Relaxed structures: V8Ir

In V8Ir, every V atom was replaced by Nb or Ta. Each began in the structure of V8Ir, and the atoms and the lattice relaxed within its symmetry.

V8Ir (I4/mmm), relaxed in SCAN+rVV10 (VASP):
{"group": "I4/mmm", "cell": {"a": 8.92, "c": 2.947}, "sites": [["Ir", "2a", 0, 0, 0], ["V", "8h", 0.1679, 0.1679, 0.5], ["V", "8i", 0, 0.3336, 0]]}

Nb8Ir (I4/mmm), relaxed in SCAN+rVV10 (VASP):
{"group": "I4/mmm", "cell": {"a": 9.694, "c": 3.292}, "sites": [["Ir", "2a", 0, 0, 0], ["Nb", "8h", 0.1632, 0.1632, 0.5], ["Nb", "8i", 0, 0.3301, 0]]}

Nb8Ir (I4/mmm), relaxed in HSE06 (our DFT code):
{"group": "I4/mmm", "cell": {"a": 9.71, "c": 3.296}, "sites": [["Ir", "2a", 0, 0, 0], ["Nb", "8h", 0.1643, 0.1643, 0.5], ["Nb", "8i", 0, 0.3308, 0]]}

Ta8Ir (I4/mmm), relaxed in HSE06 (our DFT code):
{"group": "I4/mmm", "cell": {"a": 9.743, "c": 3.312}, "sites": [["Ir", "2a", 0, 0, 0], ["Ta", "8h", 0.1645, 0.1645, 0.5], ["Ta", "8i", 0, 0.3329, 0]]}

Ta8Ir (I4/mmm), held on the lattice of V8Ir, relaxed in r2SCAN (our DFT code):
{"group": "I4/mmm", "cell": {"a": 8.957, "c": 2.969}, "sites": [["Ir", "2a", 0, 0, 0], ["Ta", "8h", 0.1657, 0.1657, 0.5], ["Ta", "8i", 0, 0.3319, 0]]}

Ta8Ir (I4/mmm), held on the lattice of V8Ir, relaxed in PBEsol (our DFT code):
{"group": "I4/mmm", "cell": {"a": 8.887, "c": 2.954}, "sites": [["Ir", "2a", 0, 0, 0], ["Ta", "8h", 0.1657, 0.1657, 0.5], ["Ta", "8i", 0, 0.3319, 0]]}

Ta8Ir (I4/mmm), held on the lattice of V8Ir, relaxed in HSE06 (our DFT code):
{"group": "I4/mmm", "cell": {"a": 8.956, "c": 2.923}, "sites": [["Ir", "2a", 0, 0, 0], ["Ta", "8h", 0.1656, 0.1656, 0.5], ["Ta", "8i", 0, 0.332, 0]]}
